W3NbC4 (Amm2)

This crystal was modelled from W3MoC4 (Amm2; itself made from WC by substitution) by replacing Mo by Nb.

Method
The geometry is from r2SCAN (500 eV cutoff) under symmetry constraints. Values from the hybrid HSE06 and PBEsol follow a separate relaxation.

Computing times, on virtual CPUs of a shared AMD EPYC server
Method | k-points | One run
r2SCAN | 13×8×8 | 93 s on 1 CPU
PBEsol | 13×8×8 | 70 s on 1 CPU
r2SCAN+SOC | 13×8×8 | 95 s on 2 CPUs
HSE06 | 11×7×7 | 67 s on 6 CPUs
HSE12s+SOC | 11×7×7 | 4.3 min on 16 CPUs
One run is the wall time to compute the 8-atom cell from scratch, at fixed geometry with those k-points, plus any analysis of its bands, orbitals and charges, which differs between methods.

The formation energy's elemental references include diamond-cubic C. The resistivity is only the part that phonons cause in a perfect, ordered crystal, by the Boltzmann equation with harmonic phonons and no thermal expansion. In tests, half of 74 compounds measured 1.1 to 2 times r2SCAN's value, or 1.2 to 2.1 times PBEsol's, in part from their defects. A quarter measured more, carbides often several times as much, and a few about a third less than was computed. Spin-orbit coupling is left out, and can matter with W: in tests with Ta, W, Re, Ir and Pt, leaving it out put the resistivity 4 to 36% low. The mean over directions is the inverse of the mean conductivity, and is near a polycrystal's value. HSE06 tends to make a metal's bands too wide and its moments too large, so a GGA is often nearer to measurement.

Properties
Property | r2SCAN | HSE06 | PBEsol
Formation energy (eV/atom) | −0.228 | −0.198 | −0.232
Volume per atom (Å³) | 10.68 | 10.54 | 10.52
Resistivity from phonons at 300 K (mean over directions), in μΩ cm | 17.0 | n/a | 15.2
Bulk modulus (GPa) | n/a | n/a | 374

It has no band gap in r2SCAN, and the states at the Fermi level are mainly W d, C p and Nb d. It has none in HSE06 or HSE12s+SOC either.

Stability
At 0 K, r2SCAN finds no imaginary vibration in a supercell of 128 atoms.

Structure
The crystal is orthorhombic, Amm2 (No. 38), with a = 2.940 Å, b = 5.694 Å, c = 10.211 Å. Its sites are C 4d (0, 0.242, 0.1643), 4e (1/2, 0.246, 0.4189); Nb 2b (1/2, 0, 0.7503); W 2a (0, 0, 0.0012), 2b (1/2, 0, 0.2489), 2a (0, 0, 0.4999).